Relaxed structures: InGa2P2Sb

One point defect at a time was put into InGa2P2Sb: P vacancy (next to 4 Ga); Sb vacancy. The perfect cell has 24 atoms. Its lattice was held, and the atoms relaxed.

A neutral P vacancy (next to 4 Ga) in InGa2P2Sb (P3m1), 24-atom cell, relaxed in PBEsol (VASP):
{"group": "P3m1", "cell": {"a": 8.125, "c": 10.275}, "sites": [["Ga", "1a", 0, 0, 0.6004], ["Ga", "1c", "2/3", "1/3", 0.3591], ["Ga", "3d", 0.1597, 0.3195, 0.3831], ["Ga", "3d", 0.5034, 0.0068, 0.6603], ["In", "1b", "1/3", "2/3", 0.9721], ["In", "3d", 0.3199, 0.16, 0.9662], ["P", "1b", "1/3", "2/3", 0.7246], ["P", "3d", 0.324, 0.162, 0.7191], ["P", "3d", 0.501, 0.0021, 0.4289], ["Sb", "1c", "2/3", "1/3", 0.0937], ["Sb", "3d", 0.1665, 0.3329, 0.1165]]}

A neutral Sb vacancy in InGa2P2Sb (P3m1), 24-atom cell, relaxed in PBEsol (VASP):
{"group": "P3m1", "cell": {"a": 8.125, "c": 10.275}, "sites": [["Ga", "1a", 0, 0, 0.3972], ["Ga", "1b", "1/3", "2/3", 0.6664], ["Ga", "3d", 0.0067, 0.5033, 0.3491], ["Ga", "3d", 0.3318, 0.1659, 0.6578], ["In", "1c", "2/3", "1/3", 0.9808], ["In", "3d", 0.1266, 0.2532, 0.9811], ["P", "1b", "1/3", "2/3", 0.4311], ["P", "1c", "2/3", "1/3", 0.7282], ["P", "3d", 0.1649, 0.3298, 0.7305], ["P", "3d", 0.3376, 0.1688, 0.4224], ["Sb", "3d", 0.0236, 0.5118, 0.09]]}
